Computed properties of Ta3Nb2CN4 (P-6m2)

Ta3Nb2CN4 was modelled from Ta3V2CN4 (P-6m2; itself made from TaN by substitution) by replacing V by Nb.

Method
Structure relaxed by r2SCAN in our DFT code. Relaxed separately: PBEsol (our DFT code).

Computing times, on virtual CPUs of a shared AMD EPYC server
Method | k-points | One run
r2SCAN (our DFT code) | 12×12×2 | 48 s on 1 CPU
PBEsol (our DFT code) | 12×12×2 | 34 s on 1 CPU
r2SCAN-L (VASP) | 12×12×2 | not given
SCAN (VASP) | 12×12×2 | not given
HSE06 (our DFT code) | 11×11×2 | 36 s on 4 CPUs
PBEsol+DMFT (w2dynamics) | 18×18×4 | not given
One run is the wall time to compute the 10-atom cell from scratch, at fixed geometry with those k-points, plus any analysis of its bands, orbitals and charges, which differs between methods. DMFT's k-points and times are for primitive cells, which can have fewer atoms, and one run covers its bands and all the iterations of its loop.

The formation energy's elemental references include diamond-cubic C. The resistivity is only the part that phonons cause in a perfect, ordered crystal, by the Boltzmann equation with harmonic phonons and no thermal expansion. In tests, half of 74 compounds measured 1.1 to 2 times r2SCAN's value, or 1.2 to 2.1 times PBEsol's, in part from their defects. A quarter measured more, carbides often several times as much, and a few about a third less than was computed. Spin-orbit coupling is left out, and can matter with Ta: in tests with Ta, W, Re, Ir and Pt, leaving it out put the resistivity 4 to 36% low. The mean over directions is the inverse of the mean conductivity, and is near a polycrystal's value.

Properties
Property | r2SCAN | PBEsol
Formation energy (eV/atom) | −1.138 | −1.130
Volume per atom (Å³) | 10.93 | 10.75
Resistivity from phonons at 300 K (mean over directions), in μΩ cm | 22.4 | 21.1
Bulk modulus (GPa) | n/a | 339

It has no band gap in r2SCAN, and the states at the Fermi level are mainly Nb d and Ta d. It has none in HSE06 either. Dynamical mean-field theory (PBEsol+DMFT in w2dynamics; U = 3.1 eV and J = 0.48 eV on Nb d; a static U of 6 eV on N p) describes the paramagnet at 600 K. Such results depend on U and J, and some true Mott insulators stay metals. The paramagnet is a Fermi liquid. It has a mass enhancement of 1.1 and no large unscreened d moment.

Stability
At 0 K, r2SCAN finds no imaginary vibration in a supercell of 500 atoms.

Structure
data_Ta3Nb2CN4
_symmetry_space_group_name_H-M 'P-6m2'
_symmetry_Int_Tables_number 187
_cell_length_a 2.962
_cell_length_b 2.962
_cell_length_c 14.383
_cell_angle_alpha 90
_cell_angle_beta 90
_cell_angle_gamma 120
loop_
_atom_site_label
_atom_site_fract_x
_atom_site_fract_y
_atom_site_fract_z
C1 0.6667 0.3333 0
N1 0.6667 0.3333 0.2035
N2 0.6667 0.3333 0.4005
Nb1 0 0 0.0988
Ta1 0 0 0.2999
Ta2 0 0 0.5